Relaxed structures: Al4CO4

In Al4CO4, one Al atom in 24 (site 2 of 3) was replaced by Li or Ni. All runs used one cell of 54 atoms, in which the atoms and the lattice relaxed.

Ni substituting for Al (site 2 of 3) in Al4CO4 (Cmc21), 1 in 24, spin-polarized, relaxed in HSE06:
54
Lattice="0 8.5491 0.0071 0 0.0075 9.1117 8.6312 4.2745 0.0035" pbc="T T T"
Al 2.877 3.743 0.015
Al 5.758 8.024 0.016
Al 8.628 12.299 0.019
Al 5.759 5.146 0.744
Al 2.877 9.418 0.745
Al 8.626 9.421 0.748
C 2.877 2.608 1.607
C 5.759 6.883 1.6
C 8.627 11.158 1.604
O 0.002 3.779 1.831
O 5.752 3.779 1.831
O 2.877 8.059 1.847
Al 1.308 2.869 2.651
Al 4.446 2.869 2.651
Al 1.556 7.162 2.66
Al 4.199 7.162 2.66
Al 7.314 7.165 2.661
Al 7.071 11.44 2.664
O 2.877 5.959 3.155
O 8.621 5.966 3.162
O 5.764 10.24 3.166
O 1.468 3.721 4.249
O 4.286 3.721 4.249
O 7.196 3.749 4.248
O 1.327 7.97 4.235
O 4.427 7.97 4.235
O 7.189 8.024 4.252
Al 2.877 4.789 4.515
Al 8.617 4.814 4.567
Al 5.768 9.089 4.571
Al 0.003 3.417 5.291
Al 5.751 3.417 5.291
Ni 2.877 7.607 5.305
C 0.001 1.682 6.159
C 2.877 5.87 6.177
C 5.753 10.231 6.166
O 5.756 4.781 6.396
O 2.877 9.053 6.443
O 8.629 9.055 6.4
Al 1.563 1.402 7.213
Al 1.282 5.681 7.236
Al 4.472 5.681 7.236
Al 7.077 5.683 7.213
Al 4.192 9.951 7.22
Al 7.308 9.957 7.216
O 2.877 2.614 7.716
O 5.758 6.884 7.714
O 8.627 11.158 7.718
O 1.471 4.844 8.818
O 4.283 4.844 8.818
O 7.218 4.837 8.808
O 1.401 9.12 8.828
O 4.353 9.12 8.828
O 7.167 9.111 8.812

Ni substituting for Al (site 2 of 3) in Al4CO4 (Cmc21), 1 in 24, spin-polarized, relaxed in PBEsol:
54
Lattice="0 8.5393 0.0048 0 0.0051 9.1257 8.6698 4.2697 0.0024" pbc="T T T"
Al 2.89 3.745 0.015
Al 5.784 8.025 0.023
Al 8.665 12.294 0.025
Al 5.781 5.145 0.744
Al 2.89 9.41 0.741
Al 8.668 9.415 0.746
C 2.89 2.608 1.607
C 5.784 6.881 1.606
C 8.666 11.15 1.608
O 0.003 3.768 1.829
O 5.776 3.768 1.829
O 2.89 8.047 1.847
Al 1.318 2.859 2.654
Al 4.462 2.859 2.654
Al 1.566 7.141 2.663
Al 4.214 7.141 2.663
Al 7.346 7.149 2.665
Al 7.103 11.418 2.667
O 2.89 5.919 3.125
O 8.663 5.944 3.164
O 5.786 10.213 3.166
O 1.475 3.711 4.258
O 4.305 3.711 4.258
O 7.23 3.738 4.26
O 1.339 7.946 4.25
O 4.441 7.946 4.25
O 7.22 8.007 4.262
Al 2.89 4.783 4.524
Al 8.659 4.799 4.584
Al 5.791 9.069 4.586
Al 0.005 3.409 5.299
Al 5.774 3.409 5.299
Ni 2.89 7.561 5.326
C 2.89 5.882 6.177
C 8.667 5.947 6.173
C 5.782 10.216 6.175
O 0.005 4.786 6.398
O 5.775 4.786 6.398
O 2.89 9.048 6.421
Al 1.566 1.398 7.216
Al 1.297 5.688 7.242
Al 4.483 5.688 7.242
Al 7.107 5.684 7.222
Al 4.214 9.938 7.221
Al 7.343 9.954 7.225
O 2.89 2.612 7.719
O 5.784 6.89 7.723
O 8.666 11.16 7.726
O 1.481 4.847 8.832
O 4.299 4.847 8.832
O 7.249 4.838 8.825
O 1.409 9.109 8.837
O 4.37 9.109 8.837
O 7.2 9.108 8.828

Ni substituting for Al (site 2 of 3) in Al4CO4 (Cmc21), 1 in 24, spin-polarized, relaxed in r2SCAN:
54
Lattice="0 8.5342 0.0063 0 0.0067 9.1051 8.6372 4.2671 0.0032" pbc="T T T"
Al 2.879 3.742 0.013
Al 5.761 8.017 0.018
Al 8.634 12.284 0.021
Al 5.762 5.138 0.747
Al 2.879 9.401 0.747
Al 8.634 9.405 0.75
C 2.879 2.604 1.604
C 5.762 6.873 1.6
C 8.633 11.14 1.603
O 0.002 3.767 1.829
O 5.756 3.767 1.829
O 2.879 8.04 1.846
Al 1.31 2.857 2.648
Al 4.448 2.857 2.648
Al 1.558 7.139 2.658
Al 4.2 7.139 2.658
Al 7.319 7.145 2.658
Al 7.077 11.412 2.662
O 2.879 5.93 3.141
O 8.628 5.941 3.154
O 5.767 10.208 3.157
O 1.467 3.709 4.247
O 4.291 3.709 4.247
O 7.2 3.738 4.247
O 1.33 7.948 4.235
O 4.428 7.948 4.235
O 7.195 8.005 4.25
Al 2.879 4.775 4.516
Al 8.623 4.8 4.568
Al 5.772 9.067 4.571
Al 0.004 3.412 5.292
Al 5.754 3.412 5.292
Ni 2.879 7.574 5.314
C 2.879 5.865 6.171
C 8.636 5.947 6.158
C 5.759 10.214 6.161
O 0 4.78 6.39
O 5.758 4.78 6.39
O 2.879 9.046 6.422
Al 1.562 1.405 7.203
Al 1.287 5.681 7.228
Al 4.471 5.681 7.228
Al 7.082 5.682 7.207
Al 4.197 9.939 7.21
Al 7.314 9.949 7.21
O 2.879 2.619 7.702
O 5.762 6.885 7.704
O 8.633 11.152 7.707
O 1.471 4.841 8.812
O 4.287 4.841 8.812
O 7.222 4.834 8.804
O 1.405 9.106 8.819
O 4.353 9.106 8.819
O 7.173 9.101 8.807

Ni substituting for Al (site 2 of 3) in Al4CO4 (Cmc21), 1 in 24, spin-polarized, relaxed in r2SCAN+rVV10:
54
Lattice="0 8.5043 0.0066 0 0.007 9.0875 8.6357 4.2522 0.0033" pbc="T T T"
Al 2.879 3.736 0.014
Al 5.761 7.996 0.021
Al 8.632 12.248 0.024
Al 5.76 5.119 0.746
Al 2.879 9.368 0.747
Al 8.632 9.371 0.75
C 2.879 2.598 1.601
C 5.761 6.85 1.598
C 8.632 11.102 1.602
O 0.002 3.748 1.823
O 5.755 3.748 1.823
O 2.879 8.01 1.845
Al 1.31 2.84 2.642
Al 4.447 2.84 2.642
Al 1.558 7.106 2.654
Al 4.199 7.106 2.654
Al 7.318 7.112 2.653
Al 7.075 11.364 2.657
O 2.879 5.897 3.128
O 8.628 5.908 3.143
O 5.765 10.16 3.146
O 1.466 3.691 4.24
O 4.291 3.691 4.24
O 7.198 3.72 4.24
O 1.329 7.91 4.233
O 4.428 7.91 4.233
O 7.195 7.972 4.244
Al 2.879 4.752 4.509
Al 8.622 4.776 4.562
Al 5.771 9.028 4.565
Al 0.005 3.401 5.283
Al 5.753 3.401 5.283
Ni 2.879 7.547 5.305
C 8.635 5.925 6.147
C 2.879 5.843 6.16
C 5.758 10.177 6.151
O 0 4.77 6.376
O 5.757 4.77 6.376
O 2.879 9.018 6.408
Al 1.562 1.407 7.189
Al 1.287 5.671 7.213
Al 4.47 5.671 7.213
Al 7.08 5.67 7.193
Al 4.195 9.911 7.195
Al 7.313 9.922 7.196
O 2.879 2.622 7.68
O 5.761 6.875 7.684
O 8.631 11.127 7.687
O 1.47 4.831 8.796
O 4.287 4.831 8.796
O 7.22 4.824 8.788
O 1.406 9.08 8.804
O 4.351 9.08 8.804
O 7.173 9.076 8.792
